Relaxed structures: Hf2TiGeO8

Biaxial strain was applied to Hf2TiGeO8 in the (001) plane. Positive strain is tensile. Indices refer to the conventional cell of the ordered crystal (Cm). The atoms and the rest of the lattice relaxed, so that the only stress is the imposed one.

Hf2TiGeO8 (Cm), relaxed in r2SCAN (VASP):
{"group": "Cm", "cell": {"a": 12.54, "b": 3.847, "c": 6.729, "beta": 107.02}, "sites": [["Ge", "2a", 0.3066, 0.5, 0.7124], ["Hf", "2a", 0.1925, 0, 0.2907], ["Hf", "2a", 0.3978, 0.5, 0.2802], ["O", "2a", 0.0599, 0, 0.3904], ["O", "2a", 0.125, 0, 0.9903], ["O", "2a", 0.1509, 0.5, 0.7053], ["O", "2a", 0.2382, 0.5, 0.3621], ["O", "2a", 0.2665, 0, 0.6549], ["O", "2a", 0.3564, 0, 0.2858], ["O", "2a", 0.3662, 0.5, 0.9812], ["O", "2a", 0.4385, 0.5, 0.6322], ["Ti", "2a", 0.1014, 0, 0.7145]]}

Hf2TiGeO8 (Cm), relaxed in PBEsol (Quantum ESPRESSO):
{"group": "Cm", "cell": {"a": 12.558, "b": 3.856, "c": 6.731, "beta": 106.98}, "sites": [["Ge", "2a", 0.3066, 0.5, 0.7129], ["Hf", "2a", 0.1925, 0, 0.2903], ["Hf", "2a", 0.3978, 0.5, 0.2819], ["O", "2a", 0.0601, 0, 0.3914], ["O", "2a", 0.1245, 0, 0.9883], ["O", "2a", 0.1508, 0.5, 0.7054], ["O", "2a", 0.2383, 0.5, 0.3623], ["O", "2a", 0.2655, 0, 0.6543], ["O", "2a", 0.356, 0, 0.2853], ["O", "2a", 0.3668, 0.5, 0.9818], ["O", "2a", 0.4392, 0.5, 0.6321], ["Ti", "2a", 0.1019, 0, 0.7139]]}

Hf2TiGeO8 (Cm), -0.5% biaxial strain in the (001) plane, relaxed in r2SCAN (VASP):
{"group": "Cm", "cell": {"a": 12.476, "b": 3.828, "c": 6.753, "beta": 106.93}, "sites": [["Ge", "2a", 0.3074, 0.5, 0.7143], ["Hf", "2a", 0.1916, 0, 0.2886], ["Hf", "2a", 0.3977, 0.5, 0.2798], ["O", "2a", 0.0602, 0, 0.3923], ["O", "2a", 0.1241, 0, 0.9895], ["O", "2a", 0.1511, 0.5, 0.7061], ["O", "2a", 0.2375, 0.5, 0.36], ["O", "2a", 0.2671, 0, 0.6554], ["O", "2a", 0.3563, 0, 0.2854], ["O", "2a", 0.3672, 0.5, 0.982], ["O", "2a", 0.4383, 0.5, 0.6317], ["Ti", "2a", 0.1015, 0, 0.7148]]}

Hf2TiGeO8 (Cm), -0.5% biaxial strain in the (001) plane, relaxed in PBEsol (Quantum ESPRESSO):
{"group": "Cm", "cell": {"a": 12.495, "b": 3.837, "c": 6.755, "beta": 106.93}, "sites": [["Ge", "2a", 0.3075, 0.5, 0.7146], ["Hf", "2a", 0.1914, 0, 0.2883], ["Hf", "2a", 0.3977, 0.5, 0.2813], ["O", "2a", 0.0604, 0, 0.3935], ["O", "2a", 0.1235, 0, 0.9877], ["O", "2a", 0.1511, 0.5, 0.7064], ["O", "2a", 0.2377, 0.5, 0.3607], ["O", "2a", 0.2661, 0, 0.6547], ["O", "2a", 0.3558, 0, 0.2845], ["O", "2a", 0.3679, 0.5, 0.9825], ["O", "2a", 0.4391, 0.5, 0.6315], ["Ti", "2a", 0.102, 0, 0.7145]]}

Hf2TiGeO8 (Cm), +0.5% biaxial strain in the (001) plane, relaxed in r2SCAN (VASP):
{"group": "Cm", "cell": {"a": 12.602, "b": 3.867, "c": 6.706, "beta": 107.08}, "sites": [["Ge", "2a", 0.3057, 0.5, 0.7108], ["Hf", "2a", 0.1935, 0, 0.2927], ["Hf", "2a", 0.3978, 0.5, 0.2809], ["O", "2a", 0.0597, 0, 0.3884], ["O", "2a", 0.1259, 0, 0.9908], ["O", "2a", 0.1507, 0.5, 0.7044], ["O", "2a", 0.2388, 0.5, 0.3638], ["O", "2a", 0.266, 0, 0.6546], ["O", "2a", 0.3566, 0, 0.2864], ["O", "2a", 0.3653, 0.5, 0.9806], ["O", "2a", 0.4387, 0.5, 0.6327], ["Ti", "2a", 0.1013, 0, 0.714]]}

Hf2TiGeO8 (Cm), +0.5% biaxial strain in the (001) plane, relaxed in PBEsol (Quantum ESPRESSO):
{"group": "Cm", "cell": {"a": 12.621, "b": 3.876, "c": 6.708, "beta": 107.03}, "sites": [["Ge", "2a", 0.3056, 0.5, 0.7114], ["Hf", "2a", 0.1935, 0, 0.2922], ["Hf", "2a", 0.3979, 0.5, 0.2826], ["O", "2a", 0.0599, 0, 0.3893], ["O", "2a", 0.1254, 0, 0.9888], ["O", "2a", 0.1505, 0.5, 0.7045], ["O", "2a", 0.239, 0.5, 0.3639], ["O", "2a", 0.2649, 0, 0.654], ["O", "2a", 0.3563, 0, 0.2861], ["O", "2a", 0.3657, 0.5, 0.9812], ["O", "2a", 0.4395, 0.5, 0.6327], ["Ti", "2a", 0.1017, 0, 0.7134]]}

Hf2TiGeO8 (Cm), +1% biaxial strain in the (001) plane, relaxed in r2SCAN (VASP):
{"group": "Cm", "cell": {"a": 12.665, "b": 3.886, "c": 6.684, "beta": 107.13}, "sites": [["Ge", "2a", 0.3048, 0.5, 0.7093], ["Hf", "2a", 0.1945, 0, 0.2944], ["Hf", "2a", 0.398, 0.5, 0.2816], ["O", "2a", 0.0595, 0, 0.3864], ["O", "2a", 0.1269, 0, 0.9913], ["O", "2a", 0.1504, 0.5, 0.7034], ["O", "2a", 0.2394, 0.5, 0.3656], ["O", "2a", 0.2654, 0, 0.6543], ["O", "2a", 0.3568, 0, 0.287], ["O", "2a", 0.3643, 0.5, 0.98], ["O", "2a", 0.4389, 0.5, 0.6333], ["Ti", "2a", 0.1011, 0, 0.7133]]}

Hf2TiGeO8 (Cm), +1% biaxial strain in the (001) plane, relaxed in PBEsol (Quantum ESPRESSO):
{"group": "Cm", "cell": {"a": 12.683, "b": 3.895, "c": 6.686, "beta": 107.09}, "sites": [["Ge", "2a", 0.3047, 0.5, 0.71], ["Hf", "2a", 0.1944, 0, 0.294], ["Hf", "2a", 0.3981, 0.5, 0.2833], ["O", "2a", 0.0597, 0, 0.3873], ["O", "2a", 0.1264, 0, 0.9893], ["O", "2a", 0.1503, 0.5, 0.7035], ["O", "2a", 0.2396, 0.5, 0.3654], ["O", "2a", 0.2643, 0, 0.6539], ["O", "2a", 0.3565, 0, 0.2868], ["O", "2a", 0.3648, 0.5, 0.9806], ["O", "2a", 0.4397, 0.5, 0.6333], ["Ti", "2a", 0.1015, 0, 0.7127]]}

Hf2TiGeO8 (Cm), +1% biaxial strain in the (001) plane, other dimensions held, relaxed in r2SCAN (VASP):
{"group": "Cm", "cell": {"a": 12.665, "b": 3.886, "c": 6.734, "beta": 107.17}, "sites": [["Ge", "2a", 0.3059, 0.5, 0.7119], ["Hf", "2a", 0.1934, 0, 0.2931], ["Hf", "2a", 0.3974, 0.5, 0.2815], ["O", "2a", 0.0593, 0, 0.3876], ["O", "2a", 0.1273, 0, 0.9904], ["O", "2a", 0.1513, 0.5, 0.7039], ["O", "2a", 0.2384, 0.5, 0.3617], ["O", "2a", 0.2655, 0, 0.6541], ["O", "2a", 0.3563, 0, 0.2873], ["O", "2a", 0.365, 0.5, 0.9814], ["O", "2a", 0.4386, 0.5, 0.633], ["Ti", "2a", 0.1017, 0, 0.714]]}

Hf2TiGeO8 (Cm), +1% biaxial strain in the (001) plane, other dimensions held, relaxed in PBEsol (Quantum ESPRESSO):
{"group": "Cm", "cell": {"a": 12.683, "b": 3.895, "c": 6.737, "beta": 107.14}, "sites": [["Ge", "2a", 0.3058, 0.5, 0.7125], ["Hf", "2a", 0.1934, 0, 0.2928], ["Hf", "2a", 0.3974, 0.5, 0.2831], ["O", "2a", 0.0595, 0, 0.3885], ["O", "2a", 0.1269, 0, 0.9884], ["O", "2a", 0.1511, 0.5, 0.704], ["O", "2a", 0.2386, 0.5, 0.3619], ["O", "2a", 0.2645, 0, 0.6535], ["O", "2a", 0.356, 0, 0.287], ["O", "2a", 0.3655, 0.5, 0.9819], ["O", "2a", 0.4394, 0.5, 0.633], ["Ti", "2a", 0.102, 0, 0.7135]]}
